Sn3GePb3 (Cm)

This crystal was derived from Sn3GeSi3 (Cm; itself made from Si by substitution) by replacing Si by Pb.

Method
VASP relaxed the cell in r2SCAN, with PBE PAW potentials (Ge_d, Sn_d, Pb_d), a 500 eV cutoff, Gaussian smearing of 0.1 eV. A copy was also relaxed with PBEsol (GPAW) and the machine-learned potential PET-OMAD-S.

Computing times, on virtual CPUs of a shared Intel Xeon server
Method | k-points | One run
r2SCAN (VASP) | 8×8×3 | not given
r2SCAN (GPAW) | 8×8×3 | 29 min on 8 CPUs
PBEsol (GPAW) | 8×8×3 | 9 min on 8 CPUs
PET-OMAD-S | n/a | under 1 s on 1 CPU
One run is the wall time to compute the 14-atom cell from scratch, at fixed geometry with those k-points, plus any analysis of its bands, orbitals and charges, which differs between methods.

The density of states is a broadened average over interpolated bands, and can be 20% or more from the value at the Fermi level itself.

Structure
The crystal is monoclinic (Cm). Its primitive cell in extended XYZ format, in Å:
14
Lattice="0.7886 -2.3279 7.7136 0.7886 2.3279 7.7136 -14.067 0 -0.0526" pbc="T T T"
Pb -4.014 0 6.155
Pb -11.665 0 8.344
Pb -4.547 0 3.221
Pb -10.105 0 3.656
Pb 0.671 0 12.535
Pb -12.476 0 5.447
Ge -10.964 0 1.041
Ge 0.04 0 9.859
Sn -1.57 0 14.392
Sn -7.205 0 14.913
Sn -6.442 0 7.78
Sn -2.086 0 1.612
Sn -5.427 0 10.436
Sn -7.728 0 12.099

Properties
Formation energy (eV/atom): r2SCAN gives 0.131, PBEsol gives 0.172, PET-OMAD-S gives 0.160
Volume per atom (Å³): r2SCAN gives 36.07, PBEsol gives 35.29, PET-OMAD-S gives 35.54
Bulk modulus (GPa): PET-OMAD-S gives 36
Density of states within 0.4 eV of E_F (states/eV per atom): r2SCAN gives 0.17, PBEsol gives 0.19

It has no band gap in r2SCAN, and the states at the Fermi level are mainly Pb p and Sn p.

Stability
At 0 K, PET-OMAD-S finds no imaginary vibration in a supercell of 56 atoms. In r2SCAN it is unstable against its elements.